Computed properties of YLuNi4Sb2 (P-3m1)

This crystal was built from YPd2Sb (P63/mmc) by replacing Pd by Ni, then making a 2 + 2 superlattice of Y and Lu (0001) planes (on the ordered crystal's own axes).

How was it computed?
The geometry is from r2SCAN (VASP, 500 eV cutoff) under symmetry constraints. Values from PBEsol (VASP) and the machine-learned potential PET-OMat-S follow a separate relaxation.

Computing times, on virtual CPUs of a shared Intel Xeon server
Method | k-points | One run
r2SCAN (VASP) | 9×9×2 | not given
r2SCAN (GPAW) | 9×9×2 | 13 min on 8 CPUs
PBEsol (VASP) | 9×9×2 | not given
MS-PBEl (VASP) | 9×9×2 | not given
PET-OMat-S | n/a | under 1 s on 1 CPU
PBEsol+DMFT (w2dynamics) | 10×10×2 | not given
One run is the wall time to compute the 16-atom cell from scratch, at fixed geometry with those k-points, plus any analysis of its bands, orbitals and charges, which differs between methods. DMFT's k-points and times are for primitive cells, which can have fewer atoms, and one run covers its bands and all the iterations of its loop.

The properties listed below are for a state with no moment on Ni. The density of states is a broadened average over interpolated bands, and can be 20% or more from the value at the Fermi level itself.

Where are the atoms?
The crystal is trigonal (P-3m1). Its primitive cell in extended XYZ format, in Å:
16
Lattice="4.258 0 0 -2.129 3.6875 0 0 0 17.4031" pbc="T T T"
Lu 0 2.458 2.208
Lu 2.129 1.229 6.493
Y 0 2.458 10.846
Y 2.129 1.229 15.259
Ni 0 2.458 5.102
Ni 0 2.458 13.789
Ni 2.129 1.229 3.6
Ni 2.129 1.229 12.315
Ni 2.129 1.229 0.834
Ni 2.129 1.229 9.358
Ni 0 2.458 7.868
Ni 0 2.458 16.747
Sb 0 0 0.069
Sb 0 0 8.633
Sb 0 0 4.351
Sb 0 0 13.052

What does the calculation predict?
Method | Formation energy (eV/atom) | Volume per atom (Å³) | Bulk modulus (GPa) | Density of states within 0.4 eV of E_F (states/eV per atom)
r2SCAN | −0.616 | 17.08 | n/a | 0.59
PBEsol | −0.622 | 16.67 | n/a | 0.62
PET-OMat-S | −0.591 | 17.31 | 113 | n/a

It has no band gap in r2SCAN, and the states at the Fermi level are mainly Ni d. Dynamical mean-field theory (PBEsol+DMFT in w2dynamics; U = 8.5 eV and J = 0.93 eV on Ni d; a static U of 2 eV on Sb p; no 4f states) describes the paramagnet at 600 K. Such results depend on U and J, and some true Mott insulators stay metals. The paramagnet is a Fermi liquid. It has a mass enhancement of 1.3 and no large unscreened d moment.

What is known of its stability?
At 0 K, PET-OMat-S finds no imaginary vibration in a supercell of 64 atoms.